Relaxed structures: BeS

A uniaxial stress strained BeS along [001]. Positive strain is tensile. The atoms and the rest of the lattice relaxed, so that the only stress is the imposed one.

BeS (F-43m), relaxed in LDA (Quantum ESPRESSO):
{"group": "F-43m", "cell": {"a": 4.794}, "sites": [["Be", "4a", 0, 0, 0], ["S", "4c", 0.25, 0.25, 0.25]]}

BeS (F-43m), -1.5% uniaxial strain along [001], relaxed in r2SCAN (VASP):
{"group": "I-4m2", "cell": {"a": 3.461, "c": 4.8}, "sites": [["Be", "2a", 0, 0, 0], ["S", "2d", 0, 0.5, 0.75]]}

BeS (F-43m), -1.5% uniaxial strain along [001], relaxed in PBEsol (VASP):
{"group": "I-4m2", "cell": {"a": 3.439, "c": 4.769}, "sites": [["Be", "2a", 0, 0, 0], ["S", "2d", 0, 0.5, 0.75]]}

BeS (F-43m), -1.5% uniaxial strain along [001], relaxed in LDA (Quantum ESPRESSO):
{"group": "I-4m2", "cell": {"a": 3.405, "c": 4.723}, "sites": [["Be", "2a", 0, 0, 0], ["S", "2d", 0, 0.5, 0.75]]}

BeS (F-43m), -0.75% uniaxial strain along [001], relaxed in r2SCAN (VASP):
{"group": "I-4m2", "cell": {"a": 3.453, "c": 4.836}, "sites": [["Be", "2a", 0, 0, 0], ["S", "2c", 0, 0.5, 0.25]]}

BeS (F-43m), -0.75% uniaxial strain along [001], relaxed in PBEsol (VASP):
{"group": "I-4m2", "cell": {"a": 3.431, "c": 4.805}, "sites": [["Be", "2a", 0, 0, 0], ["S", "2c", 0, 0.5, 0.25]]}

BeS (F-43m), -0.75% uniaxial strain along [001], relaxed in LDA (Quantum ESPRESSO):
{"group": "I-4m2", "cell": {"a": 3.397, "c": 4.758}, "sites": [["Be", "2a", 0, 0, 0], ["S", "2c", 0, 0.5, 0.25]]}

BeS (F-43m), +0.75% uniaxial strain along [001], relaxed in r2SCAN (VASP):
{"group": "I-4m2", "cell": {"a": 3.438, "c": 4.909}, "sites": [["Be", "2a", 0, 0, 0], ["S", "2d", 0, 0.5, 0.75]]}

BeS (F-43m), +0.75% uniaxial strain along [001], relaxed in PBEsol (VASP):
{"group": "I-4m2", "cell": {"a": 3.416, "c": 4.878}, "sites": [["Be", "2a", 0, 0, 0], ["S", "2d", 0, 0.5, 0.75]]}

BeS (F-43m), +0.75% uniaxial strain along [001], relaxed in LDA (Quantum ESPRESSO):
{"group": "I-4m2", "cell": {"a": 3.383, "c": 4.83}, "sites": [["Be", "2a", 0, 0, 0], ["S", "2d", 0, 0.5, 0.75]]}

BeS (F-43m), +1.5% uniaxial strain along [001], relaxed in r2SCAN (VASP):
{"group": "I-4m2", "cell": {"a": 3.431, "c": 4.946}, "sites": [["Be", "2a", 0, 0, 0], ["S", "2d", 0, 0.5, 0.75]]}

BeS (F-43m), +1.5% uniaxial strain along [001], relaxed in PBEsol (VASP):
{"group": "I-4m2", "cell": {"a": 3.409, "c": 4.914}, "sites": [["Be", "2a", 0, 0, 0], ["S", "2d", 0, 0.5, 0.75]]}

BeS (F-43m), +1.5% uniaxial strain along [001], relaxed in LDA (Quantum ESPRESSO):
{"group": "I-4m2", "cell": {"a": 3.375, "c": 4.866}, "sites": [["Be", "2a", 0, 0, 0], ["S", "2d", 0, 0.5, 0.75]]}

BeS (F-43m), +1.5% uniaxial strain along [001], other dimensions held, relaxed in r2SCAN (VASP):
{"group": "I-4m2", "cell": {"a": 3.445, "c": 4.946}, "sites": [["Be", "2a", 0, 0, 0], ["S", "2d", 0, 0.5, 0.75]]}

BeS (F-43m), +1.5% uniaxial strain along [001], other dimensions held, relaxed in PBEsol (VASP):
{"group": "I-4m2", "cell": {"a": 3.423, "c": 4.914}, "sites": [["Be", "2a", 0, 0, 0], ["S", "2d", 0, 0.5, 0.75]]}

BeS (F-43m), +1.5% uniaxial strain along [001], other dimensions held, relaxed in LDA (Quantum ESPRESSO):
{"group": "I-4m2", "cell": {"a": 3.39, "c": 4.866}, "sites": [["Be", "2a", 0, 0, 0], ["S", "2d", 0, 0.5, 0.75]]}
